Crystal record: RbPtO6I (P312)

The starting structure is a calculated one from the Open Quantum Materials Database.

Method
Structure relaxed by HSE06 in our DFT code. Also run on that structure: TM (VASP). Relaxed separately: r2SCAN (our DFT code) and the machine-learned potential MACE-MPA-0.

Computing times, on virtual CPUs of a shared AMD EPYC server
Method | k-points | One run
HSE06 (our DFT code) | 6×6×4 | 2.3 min on 2 CPUs
r2SCAN (our DFT code) | 6×6×4 | 48 s on 1 CPU
TM (VASP) | 6×6×4 | not given
r2SCAN+D3(BJ) (our DFT code) | 6×6×4 | 26 s on 1 CPU
MACE-MPA-0 | n/a | under 1 s on 1 CPU
One run is the wall time to compute the 9-atom cell from scratch, at fixed geometry with those k-points, plus any analysis of its bands, orbitals and charges, which differs between methods.

Spin-orbit coupling is left out of the properties listed below, though the crystal holds I and Pt. The formation energy's elemental references include the I2 molecule. TM is Tao and Mo's meta-GGA, which comes from an expansion of the density matrix. TM typically makes a semiconductor's gap 1.0 eV too narrow.

Structure
The crystal is trigonal (P312). Its primitive cell in extended XYZ format, in Å:
9
Lattice="5.1658 0 0 -2.5829 4.4737 0 0 0 6.4438" pbc="T T T"
O 1.91 0.069 4.278
O 4.151 1.62 4.278
O 1.687 2.785 4.278
O 3.479 2.785 2.166
O 3.255 0.069 2.166
O 1.015 1.62 2.166
Rb 0 0 0
I 2.583 1.491 3.222
Pt 0 2.982 3.222

Rb has 6 O at 2.89 Å; Pt has 6 O at 2.00 Å; I has 6 O at 1.90 Å.

Stability
At 0 K, PBEsol in our DFT code finds no imaginary vibration at the zone centre.

Properties
Property | Method and value
Band gap (eV) | HSE06 gives 3.96, r2SCAN gives 2.57, TM gives 2.42
Formation energy (eV/atom) | HSE06 gives −0.667, r2SCAN gives −0.803, MACE-MPA-0 gives −0.885
Volume per atom (Å³) | HSE06 gives 16.55, r2SCAN gives 16.60, MACE-MPA-0 gives 17.25
Bulk modulus (GPa) | MACE-MPA-0 gives 44
Shear modulus (GPa) | MACE-MPA-0 gives 20
Debye temperature from elasticity (K) | MACE-MPA-0 gives 250
Highest TO phonon at Γ (cm⁻¹) | MACE-MPA-0 gives 589